Relaxed structures: Ba2ZrTiO6

In Ba2ZrTiO6, every Ba atom was replaced by Ca, Ge or Sr. Each began in the structure of Ba2ZrTiO6, and the atoms and the lattice relaxed within its symmetry.

Ca2ZrTiO6 (Fm-3m), unstable to distortion according to a learned potential, relaxed in PBEsol (VASP):
{"group": "Fm-3m", "cell": {"a": 7.942}, "sites": [["Ca", "8c", 0.25, 0.25, 0.25], ["O", "24e", 0, 0, 0.2426], ["Ti", "4a", 0, 0, 0], ["Zr", "4b", 0, 0, 0.5]]}

Sr2ZrTiO6 (Fm-3m), held on the lattice of Ba2ZrTiO6, relaxed in PBEsol (VASP):
{"group": "Fm-3m", "cell": {"a": 8.146}, "sites": [["O", "24e", 0, 0, 0.2428], ["Sr", "8c", 0.25, 0.25, 0.25], ["Ti", "4a", 0, 0, 0], ["Zr", "4b", 0, 0, 0.5]]}
